Relaxed structures: ThCd2

The amount of In in ThCd2 was varied, by putting it in place of one Cd atom in cells of 36, 18 and 9 atoms. In each cell the atoms and the lattice relaxed.

ThCd2 (P6/mmm), relaxed in MS-PBEl (VASP):
{"group": "P6/mmm", "cell": {"a": 5.053, "c": 3.383}, "sites": [["Cd", "2d", "1/3", "2/3", 0.5], ["Th", "1a", 0, 0, 0]]}

ThCd2 (P6/mmm), relaxed in r2SCAN+SOC (our DFT code):
{"group": "P6/mmm", "cell": {"a": 5.039, "c": 3.474}, "sites": [["Cd", "2d", "1/3", "2/3", 0.5], ["Th", "1a", 0, 0, 0]]}

In substituting for Cd in ThCd2 (P6/mmm), 4.17% In, relaxed in r2SCAN (our DFT code):
{"group": "P-6m2", "cell": {"a": 10.158, "c": 10.235}, "sites": [["Cd", "1e", "2/3", "1/3", 0], ["Cd", "2g", 0, 0, 0.3279], ["Cd", "2i", "2/3", "1/3", 0.3348], ["Cd", "3j", 0.1682, 0.3365, 0], ["Cd", "3j", 0.5002, 0.0004, 0], ["Cd", "6n", 0.1667, 0.3334, 0.3353], ["Cd", "6n", 0.5001, 0.0001, 0.3332], ["In", "1a", 0, 0, 0], ["Th", "1d", "1/3", "2/3", 0.5], ["Th", "2h", "1/3", "2/3", 0.1681], ["Th", "3k", 0.3329, 0.1664, 0.5], ["Th", "6n", 0.3341, 0.167, 0.1674]]}

In substituting for Cd in ThCd2 (P6/mmm), 4.17% In, relaxed in PBEsol (our DFT code):
{"group": "P-6m2", "cell": {"a": 10.048, "c": 10.02}, "sites": [["Cd", "1e", "2/3", "1/3", 0], ["Cd", "2g", 0, 0, 0.3302], ["Cd", "2i", "2/3", "1/3", 0.3343], ["Cd", "3j", 0.1681, 0.3363, 0], ["Cd", "3j", 0.5002, 0.0004, 0], ["Cd", "6n", 0.1667, 0.3334, 0.3343], ["Cd", "6n", 0.5, 0, 0.3338], ["In", "1a", 0, 0, 0], ["Th", "1d", "1/3", "2/3", 0.5], ["Th", "2h", "1/3", "2/3", 0.1679], ["Th", "3k", 0.3331, 0.1665, 0.5], ["Th", "6n", 0.3342, 0.1671, 0.1675]]}

In substituting for Cd in ThCd2 (P6/mmm), 8.33% In, relaxed in r2SCAN (our DFT code):
{"group": "R32", "cell": {"a": 8.776, "c": 20.672}, "sites": [["Cd", "3b", 0, 0, 0.5], ["Cd", "6c", 0, 0, 0.1649], ["Cd", "6c", 0, 0, 0.3353], ["Cd", "9d", 0, 0.3362, 0], ["Cd", "9e", 0, 0.333, 0.5], ["In", "3a", 0, 0, 0], ["Th", "18f", 0.0002, 0.668, 0.2494]]}

In substituting for Cd in ThCd2 (P6/mmm), 8.33% In, relaxed in PBEsol (our DFT code):
{"group": "R32", "cell": {"a": 8.687, "c": 20.225}, "sites": [["Cd", "3b", 0, 0, 0.5], ["Cd", "6c", 0, 0, 0.1657], ["Cd", "6c", 0, 0, 0.3345], ["Cd", "9d", 0, 0.3363, 0], ["Cd", "9e", 0, 0.3331, 0.5], ["In", "3a", 0, 0, 0], ["Th", "18f", 0.0003, 0.6675, 0.2494]]}

In substituting for Cd in ThCd2 (P6/mmm), 16.7% In, relaxed in r2SCAN (our DFT code):
{"group": "R32", "cell": {"a": 8.716, "c": 10.598}, "sites": [["Cd", "6c", 0, 0, 0.1725], ["Cd", "9e", 0, 0.3359, 0.5], ["In", "3b", 0, 0, 0.5], ["Th", "9d", 0, 0.6685, 0]]}

In substituting for Cd in ThCd2 (P6/mmm), 16.7% In, relaxed in PBEsol (our DFT code):
{"group": "R32", "cell": {"a": 8.679, "c": 10.202}, "sites": [["Cd", "6c", 0, 0, 0.3293], ["Cd", "9d", 0, 0.3361, 0], ["In", "3a", 0, 0, 0], ["Th", "9e", 0, 0.6679, 0.5]]}

In substituting for Cd in ThCd2 (P6/mmm), 16.7% In, relaxed in MS-PBEl (VASP):
{"group": "R32", "cell": {"a": 8.74, "c": 10.297}, "sites": [["Cd", "6c", 0, 0, 0.1713], ["Cd", "9e", 0, 0.3359, 0.5], ["In", "3b", 0, 0, 0.5], ["Th", "9d", 0, 0.6679, 0]]}

In substituting for Cd in ThCd2 (P6/mmm), 16.7% In, relaxed in r2SCAN+SOC (our DFT code):
{"group": "R32", "cell": {"a": 8.614, "c": 10.919}, "sites": [["Cd", "6c", 0, 0, 0.3279], ["Cd", "9d", 0, 0.3358, 0], ["In", "3a", 0, 0, 0], ["Th", "9e", 0, 0.6688, 0.5]]}
